Relaxed structures: Pd3P2S8

A uniaxial stress strained Pd3P2S8 along [1-100]. Positive strain is tensile. The atoms and the rest of the lattice relaxed, so that the only stress is the imposed one.

Pd3P2S8 (P-3m1), relaxed in PBE+D3(BJ) (VASP):
{"group": "P-3m1", "cell": {"a": 6.79, "c": 7.257}, "sites": [["P", "2d", "1/3", "2/3", 0.3367], ["Pd", "3e", 0, 0.5, 0], ["S", "2d", "1/3", "2/3", 0.6006], ["S", "6i", 0.1772, 0.3543, 0.1895]]}

Pd3P2S8 (P-3m1), relaxed in rev-vdW-DF2 (CP2K):
{"group": "P-3m1", "cell": {"a": 6.853, "c": 7.268}, "sites": [["P", "2d", "1/3", "2/3", 0.3394], ["Pd", "3e", 0, 0.5, 0], ["S", "2d", "1/3", "2/3", 0.6045], ["S", "6i", 0.1774, 0.3547, 0.1908]]}

Pd3P2S8 (P-3m1), -3% uniaxial strain along [1-100], relaxed in PBE+D3(BJ) (VASP):
{"group": "C2/m", "cell": {"a": 11.408, "b": 6.873, "c": 7.309, "beta": 90.36}, "sites": [["P", "4i", 0.1678, 0.5, 0.6637], ["Pd", "2b", 0, 0.5, 0], ["Pd", "4e", 0.25, 0.25, 0], ["S", "4i", 0.1716, 0.5, 0.4018], ["S", "4i", 0.1736, 0, 0.1824], ["S", "8j", 0.0858, 0.2683, 0.8064]]}

Pd3P2S8 (P-3m1), -3% uniaxial strain along [1-100], relaxed in rev-vdW-DF2 (CP2K):
{"group": "C2/m", "cell": {"a": 11.517, "b": 6.942, "c": 7.322, "beta": 90.35}, "sites": [["P", "4i", 0.1679, 0.5, 0.6613], ["Pd", "2b", 0, 0.5, 0], ["Pd", "4e", 0.25, 0.25, 0], ["S", "4i", 0.1717, 0.5, 0.3982], ["S", "4i", 0.1737, 0, 0.1832], ["S", "8j", 0.086, 0.2689, 0.8052]]}

Pd3P2S8 (P-3m1), -1.5% uniaxial strain along [1-100], relaxed in PBE+D3(BJ) (VASP):
{"group": "C2/m", "cell": {"a": 11.584, "b": 6.824, "c": 7.285, "beta": 90.16}, "sites": [["P", "4i", 0.1671, 0.5, 0.6634], ["Pd", "2b", 0, 0.5, 0], ["Pd", "4e", 0.25, 0.25, 0], ["S", "4i", 0.1689, 0.5, 0.4006], ["S", "4i", 0.1754, 0, 0.1862], ["S", "8j", 0.0872, 0.2668, 0.8085]]}

Pd3P2S8 (P-3m1), -1.5% uniaxial strain along [1-100], relaxed in rev-vdW-DF2 (CP2K):
{"group": "C2/m", "cell": {"a": 11.695, "b": 6.892, "c": 7.297, "beta": 90.15}, "sites": [["P", "4i", 0.1673, 0.5, 0.6609], ["Pd", "2b", 0, 0.5, 0], ["Pd", "4e", 0.25, 0.25, 0], ["S", "4i", 0.169, 0.5, 0.3968], ["S", "4i", 0.1756, 0, 0.1873], ["S", "8j", 0.0874, 0.2672, 0.8073]]}

Pd3P2S8 (P-3m1), +1.5% uniaxial strain along [1-100], relaxed in PBE+D3(BJ) (VASP):
{"group": "C2/m", "cell": {"a": 11.937, "b": 6.767, "c": 7.225, "beta": 90.14}, "sites": [["P", "4i", 0.1662, 0.5, 0.3368], ["Pd", "2b", 0, 0.5, 0], ["Pd", "4e", 0.25, 0.25, 0], ["S", "4i", 0.1647, 0.5, 0.6018], ["S", "4i", 0.179, 0, 0.8077], ["S", "8j", 0.0899, 0.2651, 0.1875]]}

Pd3P2S8 (P-3m1), +1.5% uniaxial strain along [1-100], relaxed in rev-vdW-DF2 (CP2K):
{"group": "C2/m", "cell": {"a": 12.051, "b": 6.831, "c": 7.232, "beta": 90.13}, "sites": [["P", "4i", 0.1662, 0.5, 0.3396], ["Pd", "2b", 0, 0.5, 0], ["Pd", "4e", 0.25, 0.25, 0], ["S", "4i", 0.1646, 0.5, 0.6061], ["S", "4i", 0.1792, 0, 0.8063], ["S", "8j", 0.09, 0.2654, 0.1888]]}

Pd3P2S8 (P-3m1), +3% uniaxial strain along [1-100], relaxed in PBE+D3(BJ) (VASP):
{"group": "C2/m", "cell": {"a": 12.114, "b": 6.752, "c": 7.189, "beta": 90.25}, "sites": [["P", "4i", 0.1657, 0.5, 0.3369], ["Pd", "2b", 0, 0.5, 0], ["Pd", "4e", 0.25, 0.25, 0], ["S", "4i", 0.1627, 0.5, 0.6033], ["S", "4i", 0.1808, 0, 0.8051], ["S", "8j", 0.091, 0.2647, 0.1856]]}

Pd3P2S8 (P-3m1), +3% uniaxial strain along [1-100], relaxed in rev-vdW-DF2 (CP2K):
{"group": "C2/m", "cell": {"a": 12.229, "b": 6.816, "c": 7.193, "beta": 90.24}, "sites": [["P", "4i", 0.1656, 0.5, 0.3398], ["Pd", "2b", 0, 0.5, 0], ["Pd", "4e", 0.25, 0.25, 0], ["S", "4i", 0.1628, 0.5, 0.6078], ["S", "4i", 0.1811, 0, 0.8036], ["S", "8j", 0.0911, 0.265, 0.187]]}

Pd3P2S8 (P-3m1), +3% uniaxial strain along [1-100], other dimensions held, relaxed in PBE+D3(BJ) (VASP):
{"group": "C2/m", "cell": {"a": 12.114, "b": 6.79, "c": 7.257, "beta": 90.0}, "sites": [["P", "4i", 0.1654, 0.5, 0.6658], ["Pd", "2b", 0, 0.5, 0], ["Pd", "4e", 0.25, 0.25, 0], ["S", "4i", 0.163, 0.5, 0.4019], ["S", "4i", 0.1813, 0, 0.1916], ["S", "8j", 0.0907, 0.2661, 0.8158]]}

Pd3P2S8 (P-3m1), +3% uniaxial strain along [1-100], other dimensions held, relaxed in rev-vdW-DF2 (CP2K):
{"group": "C2/m", "cell": {"a": 12.229, "b": 6.855, "c": 7.266, "beta": 90.0}, "sites": [["P", "4i", 0.1654, 0.5, 0.6632], ["Pd", "2b", 0, 0.5, 0], ["Pd", "4e", 0.25, 0.25, 0], ["S", "4i", 0.163, 0.5, 0.3979], ["S", "4i", 0.1816, 0, 0.193], ["S", "8j", 0.0908, 0.2664, 0.8145]]}
